ZrHfAlC (P63mc)

ZrHfAlC was modelled from ZrTiAlC (P63mc; itself made from Ti2AlC by substitution) by replacing Ti by Hf.

Method
Structure relaxed by PBEsol in the program GPAW. Relaxed separately: the machine-learned potential SevenNet-l3i5.

Computing times, on virtual CPUs of a shared server
Method | k-points | One run
PBEsol (GPAW) | 15×15×3 | 3.8 min on 2 CPUs
rSCAN (VASP) | 15×15×3 | not given
SevenNet-l3i5 | n/a | under 1 s on 1 CPU
One run is the wall time to compute the 8-atom cell from scratch, at fixed geometry with those k-points, plus any analysis of its bands, orbitals and charges, which differs between methods.

The density of states is a broadened average over interpolated bands, and can be 20% or more from the value at the Fermi level itself. The formation energy's elemental references include diamond-cubic C.

Properties
Property | Method and value
Formation energy (eV/atom) | PBEsol gives −0.728, SevenNet-l3i5 gives −0.714
Volume per atom (Å³) | PBEsol gives 16.66, SevenNet-l3i5 gives 17.19
Bulk modulus (GPa) | SevenNet-l3i5 gives 127
Density of states at E_F (states/eV per atom) | PBEsol gives 0.30

It has no band gap in PBEsol, and the states at the Fermi level are mainly Zr d and Hf d.

Stability
At 0 K, SevenNet-l3i5 finds no imaginary vibration in a supercell of 32 atoms.

Structure
The crystal is hexagonal (P63mc). Its primitive cell in JSON:
{"lattice_angstrom": [[3.2678, 0.0, 0.0], [-1.6339, 2.83, 0.0], [0.0, 0.0, 14.41]], "species": ["C", "C", "Al", "Al", "Hf", "Hf", "Zr", "Zr"], "fractional": [[0.0, 0.0, 0.0013], [0.0, 0.0, 0.5013], [0.3333, 0.6667, 0.7491], [0.6667, 0.3333, 0.2491], [0.3333, 0.6667, 0.0864], [0.6667, 0.3333, 0.5864], [0.6667, 0.3333, 0.9132], [0.3333, 0.6667, 0.4132]]}